Relaxed structures: In2Ga5Sb7

In In2Ga5Sb7, one Ga atom in 10 (site 1 of 3) was replaced by Si, Zn or Cd. All runs used one cell of 28 atoms, in which the atoms and the lattice relaxed.

In2Ga5Sb7 (started in I-4m2), relaxed in SOGGA (VASP):
{"group": "F222", "cell": {"a": 6.209, "b": 6.21, "c": 43.433}, "sites": [["Ga", "4a", 0, 0, 0], ["Ga", "8g", 0, 0, 0.1469], ["Ga", "8g", 0, 0, 0.2843], ["In", "8g", 0, 0, 0.4265], ["Sb", "4c", 0.25, 0.25, 0.25], ["Sb", "8h", 0.25, 0.25, 0.1128], ["Sb", "8h", 0.25, 0.25, 0.5342], ["Sb", "8h", 0.25, 0.25, 0.6813]]}

In2Ga5Sb7 (I-4m2), relaxed in r2SCAN+rVV10 (our DFT code):
{"group": "I-4m2", "cell": {"a": 4.4, "c": 43.612}, "sites": [["Ga", "2a", 0, 0, 0], ["Ga", "4e", 0, 0, 0.147], ["Ga", "4e", 0, 0, 0.2843], ["In", "4e", 0, 0, 0.4265], ["Sb", "2d", 0, 0.5, 0.75], ["Sb", "4f", 0, 0.5, 0.0342], ["Sb", "4f", 0, 0.5, 0.1813], ["Sb", "4f", 0, 0.5, 0.6128]]}

In2Ga5Sb7 (I-4m2), relaxed in HSE06 (our DFT code):
{"group": "I-4m2", "cell": {"a": 4.418, "c": 43.922}, "sites": [["Ga", "2a", 0, 0, 0], ["Ga", "4e", 0, 0, 0.1467], ["Ga", "4e", 0, 0, 0.2844], ["In", "4e", 0, 0, 0.4266], ["Sb", "2d", 0, 0.5, 0.75], ["Sb", "4f", 0, 0.5, 0.0343], ["Sb", "4f", 0, 0.5, 0.1812], ["Sb", "4f", 0, 0.5, 0.6125]]}

Si substituting for Ga (site 1 of 3) in In2Ga5Sb7 (I-4m2), 1 in 10, relaxed in r2SCAN (our DFT code):
28
Lattice="4.4499 4.4332 0 4.4497 -4.433 0 -2.2249 -2.2166 -21.8473" pbc="T T T"
Ga 2.225 2.217 -21.837
Sb 0.005 -2.217 -20.363
Sb 4.444 -2.216 -20.363
In 0 0 -18.637
In 4.45 0 -18.634
Sb 2.226 -4.434 -16.92
Sb 2.223 0.001 -16.92
Ga 2.225 -2.217 -15.426
Ga 2.225 2.217 -15.423
Sb 0.001 -2.222 -13.919
Sb 4.449 -2.211 -13.919
Ga 0 0 -12.431
Ga 4.45 0 -12.406
Sb 2.24 -4.433 -10.912
Sb 2.209 0 -10.912
Ga 2.225 -2.217 -9.415
Ga 2.225 2.217 -9.415
Sb 4.45 -2.196 -7.902
Sb 4.45 2.196 -7.902
Ga 0 0 -6.41
Si 4.45 0 -6.409
Sb 2.244 0 -4.959
Sb 6.655 0 -4.959
In 2.225 -2.217 -3.216
In 2.225 2.217 -3.216
Sb 4.45 -2.23 -1.51
Sb 4.45 2.23 -1.51
Ga 4.45 0 -0.016

Si substituting for Ga (site 1 of 3) in In2Ga5Sb7 (I-4m2), 1 in 10, relaxed in PBEsol (our DFT code):
28
Lattice="4.4331 4.4169 0 4.4331 -4.4169 0 -2.2166 -2.2084 -21.7127" pbc="T T T"
Ga 2.217 2.208 -21.702
Sb 0.006 -2.21 -20.237
Sb 4.427 -2.207 -20.237
In 0 0 -18.523
In 4.433 0 -18.517
Sb 2.219 -4.418 -16.817
Sb 2.214 0.001 -16.817
Ga 2.217 -2.208 -15.331
Ga 2.217 2.208 -15.328
Sb 0.001 -2.216 -13.833
Sb 4.432 -2.201 -13.833
Ga 0 0 -12.357
Ga 4.433 0 -12.324
Sb 2.235 -4.417 -10.844
Sb 2.198 0 -10.844
Ga 2.217 -2.208 -9.356
Ga 2.217 2.208 -9.356
Sb 4.433 -2.185 -7.854
Sb 4.433 2.185 -7.854
Ga 0 0 -6.373
Si 4.433 0 -6.371
Sb 2.239 0 -4.928
Sb 6.627 0 -4.928
In 2.217 -2.208 -3.196
In 2.217 2.208 -3.197
Sb 4.434 -2.223 -1.502
Sb 4.433 2.223 -1.502
Ga 4.433 0 -0.018

Si substituting for Ga (site 1 of 3) in In2Ga5Sb7 (I-4m2), 1 in 10, relaxed in SOGGA (VASP):
28
Lattice="4.421 4.4022 0 4.4213 -4.4025 0 -2.2105 -2.2011 -21.5746" pbc="T T T"
Ga 2.21 2.201 -21.564
Sb 0.008 -2.203 -20.111
Sb 4.413 -2.199 -20.111
In 0 0 -18.405
In 4.421 0 -18.397
Sb 2.214 -4.404 -16.706
Sb 2.207 0.002 -16.706
Ga 2.211 -2.201 -15.227
Ga 2.21 2.201 -15.223
Sb 0.001 -2.21 -13.739
Sb 4.42 -2.193 -13.739
Ga 0 0 -12.273
Ga 4.421 0 -12.235
Sb 2.23 -4.403 -10.77
Sb 2.191 0 -10.77
Ga 2.211 -2.201 -9.291
Ga 2.21 2.201 -9.291
Sb 4.421 -2.181 -7.806
Sb 4.421 2.181 -7.806
Ga 0 0 -6.338
Si 4.421 0 -6.337
Sb 2.23 -0.001 -4.906
Sb 6.612 0 -4.906
In 2.211 -2.201 -3.184
In 2.21 2.201 -3.185
Sb 4.422 -2.218 -1.497
Sb 4.42 2.218 -1.497
Ga 4.421 0 -0.024

Si substituting for Ga (site 1 of 3) in In2Ga5Sb7 (I-4m2), 1 in 10, relaxed in r2SCAN+rVV10 (our DFT code):
28
Lattice="4.431 4.4135 0 4.4309 -4.4134 0 -2.2155 -2.2067 -21.7045" pbc="T T T"
Ga 2.216 2.207 -21.696
Sb 0.006 -2.208 -20.232
Sb 4.425 -2.206 -20.232
In 0 0 -18.514
In 4.431 0 -18.51
Sb 2.217 -4.415 -16.806
Sb 2.213 0.002 -16.806
Ga 2.215 -2.207 -15.32
Ga 2.216 2.207 -15.317
Sb 0.001 -2.213 -13.824
Sb 4.43 -2.201 -13.824
Ga 0 0 -12.346
Ga 4.431 0 -12.318
Sb 2.232 -4.414 -10.837
Sb 2.199 0 -10.837
Ga 2.215 -2.207 -9.35
Ga 2.216 2.207 -9.35
Sb 4.431 -2.188 -7.851
Sb 4.431 2.188 -7.851
Ga 0 0 -6.373
Si 4.431 0 -6.372
Sb 2.234 0 -4.933
Sb 6.628 0 -4.933
In 2.215 -2.207 -3.201
In 2.216 2.207 -3.202
Sb 4.431 -2.221 -1.503
Sb 4.431 2.221 -1.503
Ga 4.431 0 -0.02

Zn substituting for Ga (site 1 of 3) in In2Ga5Sb7 (I-4m2), 1 in 10, relaxed in r2SCAN (our DFT code):
28
Lattice="4.4146 4.3773 0 4.4143 -4.377 0 -2.2073 -2.1886 -22.078" pbc="T T T"
Ga 2.207 -2.189 -22.066
Sb -0.003 -2.187 -20.568
Sb 4.417 -2.19 -20.568
In 0 0 -18.821
In 4.414 0 -18.825
Sb 2.205 -4.376 -17.097
Sb 2.209 -0.001 -17.097
Ga 2.207 -2.189 -15.581
Ga 2.207 2.189 -15.582
Sb 0 -2.186 -14.075
Sb 4.415 -2.191 -14.075
Ga 4.414 0 -12.554
Ga 0 0 -12.54
Sb 2.215 0 -11.045
Sb 6.614 0 -11.045
Ga 2.207 -2.189 -9.504
Ga 2.207 2.189 -9.504
Sb 4.414 -2.173 -8.006
Sb 4.415 2.174 -8.006
Ga 0 0 -6.466
Zn 4.414 0 -6.486
Sb 2.231 0 -5.027
Sb 6.598 0 -5.027
In 2.207 -2.189 -3.252
In 2.207 2.189 -3.25
Sb 4.414 -2.181 -1.512
Sb 4.415 2.182 -1.512
Ga 0 0 -0.001

Zn substituting for Ga (site 1 of 3) in In2Ga5Sb7 (I-4m2), 1 in 10, relaxed in PBEsol (our DFT code):
28
Lattice="4.3974 4.3572 0 4.3975 -4.3573 0 -2.1987 -2.1786 -21.9589" pbc="T T T"
Ga 2.199 -2.179 -21.949
Sb -0.003 -2.178 -20.458
Sb 4.401 -2.179 -20.458
In 0 0 -18.722
In 4.397 0 -18.724
Sb 2.198 -4.357 -17.008
Sb 2.2 -0.001 -17.008
Ga 2.199 -2.179 -15.497
Ga 2.199 2.179 -15.499
Sb 0 -2.176 -13.998
Sb 4.398 -2.182 -13.998
Ga 0 0 -12.469
Ga 4.397 0 -12.483
Sb 2.206 0 -10.981
Sb 6.589 0 -10.981
Ga 2.199 -2.179 -9.447
Ga 2.199 2.179 -9.447
Sb 4.398 -2.159 -7.956
Sb 4.397 2.159 -7.956
Zn 4.397 0 -6.452
Ga 0 0 -6.428
Sb 2.229 0 -5.005
Sb 6.566 0 -5.005
In 2.199 -2.179 -3.236
In 2.199 2.179 -3.236
Sb 4.397 -2.172 -1.51
Sb 4.398 2.172 -1.51
Ga 0 0 -0.003

Zn substituting for Ga (site 1 of 3) in In2Ga5Sb7 (I-4m2), 1 in 10, relaxed in SOGGA (VASP):
28
Lattice="4.3813 4.3388 0 4.3814 -4.3389 0 -2.1906 -2.1694 -21.8796" pbc="T T T"
Ga 2.191 -2.169 -21.87
Sb -0.003 -2.168 -20.386
Sb 4.385 -2.171 -20.386
In 0 0 -18.651
In 4.381 0 -18.657
Sb 2.188 -4.338 -16.944
Sb 2.193 -0.001 -16.944
Ga 2.191 -2.169 -15.438
Ga 2.191 2.169 -15.44
Sb 0 -2.166 -13.946
Sb 4.382 -2.173 -13.946
Ga 0 0 -12.42
Ga 4.381 0 -12.438
Sb 2.199 0 -10.941
Sb 6.563 0 -10.941
Ga 2.191 -2.169 -9.412
Ga 2.191 2.169 -9.412
Sb 4.381 -2.15 -7.928
Sb 4.381 2.15 -7.928
Ga 0 0 -6.405
Zn 4.381 0 -6.433
Sb 2.223 0.001 -4.991
Sb 6.54 -0.001 -4.991
In 2.191 -2.169 -3.227
In 2.191 2.169 -3.225
Sb 4.381 -2.163 -1.505
Sb 4.382 2.162 -1.505
Ga 0 0 -0.004

Zn substituting for Ga (site 1 of 3) in In2Ga5Sb7 (I-4m2), 1 in 10, relaxed in r2SCAN+rVV10 (our DFT code):
28
Lattice="4.3924 4.3557 0 4.392 -4.3553 0 -2.1962 -2.1779 -21.974" pbc="T T T"
Ga 2.196 -2.178 -21.963
Sb -0.003 -2.176 -20.472
Sb 4.395 -2.179 -20.472
In 0 0 -18.732
In 4.392 0 -18.737
Sb 2.194 -4.355 -17.015
Sb 2.198 -0.001 -17.015
Ga 2.196 -2.178 -15.506
Ga 2.196 2.178 -15.508
Sb 0 -2.174 -14.006
Sb 4.392 -2.181 -14.006
Ga 0 0 -12.478
Ga 4.392 0 -12.494
Sb 2.204 0 -10.991
Sb 6.58 0 -10.991
Ga 2.196 -2.178 -9.458
Ga 2.196 2.178 -9.458
Sb 4.392 -2.162 -7.967
Sb 4.392 2.162 -7.967
Zn 4.392 0 -6.458
Ga 0 0 -6.437
Sb 2.222 0.001 -5.006
Sb 6.563 0 -5.006
In 2.196 -2.178 -3.239
In 2.196 2.178 -3.237
Sb 4.391 -2.17 -1.506
Sb 4.393 2.171 -1.506
Ga 0 0 -0.003

Zn substituting for Ga (site 1 of 3) in In2Ga5Sb7 (I-4m2), 1 in 10, relaxed in HSE06 (our DFT code):
28
Lattice="4.4177 4.4015 0 4.4207 -4.4046 0 -2.2088 -2.2008 -21.9732" pbc="T T T"
Sb -0.003 -2.201 -20.47
Sb 4.424 -2.204 -20.47
In 0 0 -18.743
In 4.419 -0.002 -18.747
Sb 2.21 -4.403 -17.021
Sb 2.211 -0.002 -17.021
Ga 2.21 -2.202 -15.511
Ga 2.209 2.201 -15.513
Sb 0 -2.198 -13.999
Sb 4.42 -2.206 -13.999
Ga 0 0 -12.47
Ga 4.419 -0.002 -12.485
Sb 2.218 -0.001 -10.975
Sb 6.621 -0.002 -10.975
Ga 2.21 -2.202 -9.445
Ga 2.209 2.201 -9.445
Sb 4.42 -2.192 -7.956
Sb 4.418 2.189 -7.956
Zn 4.419 -0.002 -6.456
Ga 0 0 -6.446
Sb 2.223 0 -4.993
Sb 6.615 -0.003 -4.993
In 2.21 -2.202 -3.255
In 2.209 2.201 -3.254
Sb 4.42 -2.195 -1.517
Sb 4.419 2.192 -1.517
Ga 0 0 -0.016
Ga 4.419 -0.002 0

Cd substituting for Ga (site 1 of 3) in In2Ga5Sb7 (I-4m2), 1 in 10, relaxed in r2SCAN (our DFT code):
28
Lattice="4.4342 4.4025 0 4.4342 -4.4026 0 -2.2171 -2.2013 -22.1754" pbc="T T T"
Ga 2.217 2.201 -22.152
Ga 2.217 -2.201 -22.104
Sb -0.011 -2.199 -20.627
Sb 4.445 -2.204 -20.627
In 0 0 -18.892
In 4.434 0 -18.902
Sb 2.213 -4.4 -17.178
Sb 2.222 -0.002 -17.178
Ga 2.217 -2.201 -15.67
Ga 2.217 2.201 -15.675
Sb -0.001 -2.191 -14.17
Sb 4.435 -2.212 -14.17
Ga 4.434 0 -12.679
Ga 0 0 -12.626
Sb 2.246 0 -11.155
Sb 6.623 0 -11.155
Ga 2.217 -2.201 -9.62
Ga 2.217 2.201 -9.62
Sb 4.434 -2.279 -8.133
Sb 4.434 2.279 -8.133
Ga 0 0 -6.477
Cd 4.434 0 -6.505
Sb 2.151 0.001 -4.938
Sb 6.717 -0.001 -4.938
In 2.217 -2.201 -3.197
In 2.217 2.201 -3.194
Sb 4.433 -2.178 -1.458
Sb 4.435 2.177 -1.458

Cd substituting for Ga (site 1 of 3) in In2Ga5Sb7 (I-4m2), 1 in 10, relaxed in PBEsol (our DFT code):
28
Lattice="4.4182 4.3812 0 4.4183 -4.3813 0 -2.2091 -2.1906 -22.0501" pbc="T T T"
Ga 2.209 -2.191 -21.981
Ga 2.209 2.191 -22.031
Sb -0.012 -2.188 -20.514
Sb 4.43 -2.194 -20.514
In 0 0 -18.785
In 4.418 0 -18.797
Sb 2.204 -4.379 -17.084
Sb 2.214 -0.003 -17.084
Ga 2.209 -2.191 -15.58
Ga 2.209 2.191 -15.585
Sb -0.001 -2.178 -14.089
Sb 4.419 -2.203 -14.089
Ga 4.418 0 -12.605
Ga 0 0 -12.547
Sb 2.238 0 -11.087
Sb 6.598 0 -11.087
Ga 2.209 -2.191 -9.558
Ga 2.209 2.191 -9.558
Sb 4.418 -2.264 -8.078
Sb 4.418 2.264 -8.078
Cd 4.418 0 -6.473
Ga 0 0 -6.434
Sb 2.154 0.001 -4.919
Sb 6.682 -0.001 -4.919
In 2.209 -2.191 -3.182
In 2.209 2.191 -3.179
Sb 4.417 -2.167 -1.458
Sb 4.419 2.167 -1.458

Cd substituting for Ga (site 1 of 3) in In2Ga5Sb7 (I-4m2), 1 in 10, relaxed in SOGGA (VASP):
28
Lattice="4.3988 4.3625 0 4.3994 -4.3632 0 -2.1994 -2.1813 -21.9721" pbc="T T T"
Ga 2.199 2.181 -21.956
Ga 2.2 -2.182 -21.897
Sb -0.014 -2.176 -20.441
Sb 4.413 -2.187 -20.441
In 0 0 -18.715
In 4.399 0 -18.732
Sb 2.193 -4.36 -17.021
Sb 2.207 -0.004 -17.021
Ga 2.2 -2.182 -15.523
Ga 2.199 2.181 -15.531
Sb -0.001 -2.168 -14.039
Sb 4.401 -2.196 -14.039
Ga 4.399 0 -12.564
Ga 0 0 -12.501
Sb 2.23 -0.001 -11.048
Sb 6.568 0 -11.048
Ga 2.2 -2.182 -9.526
Ga 2.199 2.181 -9.527
Sb 4.399 -2.256 -8.052
Sb 4.399 2.255 -8.052
Cd 4.399 0 -6.454
Ga 0 0 -6.414
Sb 2.145 0.003 -4.902
Sb 6.653 -0.003 -4.902
In 2.2 -2.182 -3.173
In 2.199 2.181 -3.164
Sb 4.396 -2.156 -1.45
Sb 4.402 2.155 -1.45

Cd substituting for Ga (site 1 of 3) in In2Ga5Sb7 (I-4m2), 1 in 10, relaxed in r2SCAN+rVV10 (our DFT code):
28
Lattice="4.4118 4.3792 0 4.412 -4.3794 0 -2.2059 -2.1896 -22.0734" pbc="T T T"
Ga 2.206 2.19 -22.053
Ga 2.206 -2.19 -22.001
Sb -0.012 -2.186 -20.534
Sb 4.424 -2.194 -20.534
In 0 0 -18.802
In 4.412 0 -18.816
Sb 2.2 -4.376 -17.097
Sb 2.212 -0.003 -17.097
Ga 2.206 -2.19 -15.595
Ga 2.206 2.19 -15.601
Sb -0.001 -2.177 -14.104
Sb 4.413 -2.202 -14.104
Ga 0 0 -12.563
Ga 4.412 0 -12.622
Sb 2.236 0 -11.103
Sb 6.588 0 -11.103
Ga 2.206 -2.19 -9.575
Ga 2.206 2.19 -9.575
Sb 4.412 -2.268 -8.095
Sb 4.412 2.267 -8.095
Cd 4.412 0 -6.48
Ga 0 0 -6.448
Sb 2.142 0.002 -4.919
Sb 6.681 -0.003 -4.919
In 2.206 -2.19 -3.186
In 2.206 2.19 -3.179
Sb 4.409 -2.165 -1.453
Sb 4.414 2.164 -1.453
